LaAu3O4 (Pm-3n)

This crystal was derived from LaCu3O4 (Pm-3n) by replacing Cu by Ag, then replacing Ag by Au.

Structure relaxed by r2SCAN in our DFT code. Relaxed separately: the hybrid HSE06 (our DFT code), PBEsol (our DFT code) and the machine-learned potential SevenNet-0.

Computing times, on virtual CPUs of a shared Intel Xeon server
Method | k-points | One run
r2SCAN (our DFT code) | 5×5×5 | 43 s on 1 CPU
r2SCAN (VASP) | 5×5×5 | not given
PBEsol (our DFT code) | 5×5×5 | 37 s on 1 CPU
TM (VASP) | 5×5×5 | not given
r2SCAN (our DFT code, second run) | 5×5×5 | 27 s on 1 CPU
HSE06 (our DFT code) | 5×5×5 | 45 s on 8 CPUs
HSEsol (our DFT code) | 5×5×5 | 47 s on 6 CPUs
SevenNet-0 | n/a | under 1 s on 1 CPU
One run is the wall time to compute the 16-atom cell from scratch, at fixed geometry with those k-points, plus any analysis of its bands, orbitals and charges, which differs between methods.

A machine-learned potential finds that this structure, once disturbed, distorts and gains at least 69 meV per atom. HSE06 tends to make a metal's bands too wide and its moments too large, so a GGA is often nearer to measurement. The density of states is a broadened average over interpolated bands, and can be 20% or more from the value at the Fermi level itself.

data_LaAu3O4
_symmetry_space_group_name_H-M 'Pm-3n'
_symmetry_Int_Tables_number 223
_cell_length_a 6.175
_cell_length_b 6.175
_cell_length_c 6.175
_cell_angle_alpha 90
_cell_angle_beta 90
_cell_angle_gamma 90
loop_
_atom_site_label
_atom_site_fract_x
_atom_site_fract_y
_atom_site_fract_z
O1 0.25 0.25 0.25
Au1 0 0.5 0.25
La1 0 0 0

Property | r2SCAN | HSE06 | PBEsol | SevenNet-0
Formation energy (eV/atom) | −1.029 | −0.763 | −0.957 | n/a
Volume per atom (Å³) | 14.72 | 14.65 | 14.38 | 14.93
Density of states within 0.4 eV of E_F (states/eV per atom) | 0.30 | 0.25 | 0.31 | n/a
Highest phonon at Γ (cm⁻¹) | n/a | n/a | n/a | 325

It has no band gap in r2SCAN, and the states at the Fermi level are mainly Au d and O p. It has none in HSE06 or HSEsol either. Local-orbital vdW-DF in the program SIESTA disagrees on the highest TO phonon at Γ, giving 414 cm⁻¹.

At 0 K, PBEsol finds it unstable against strain.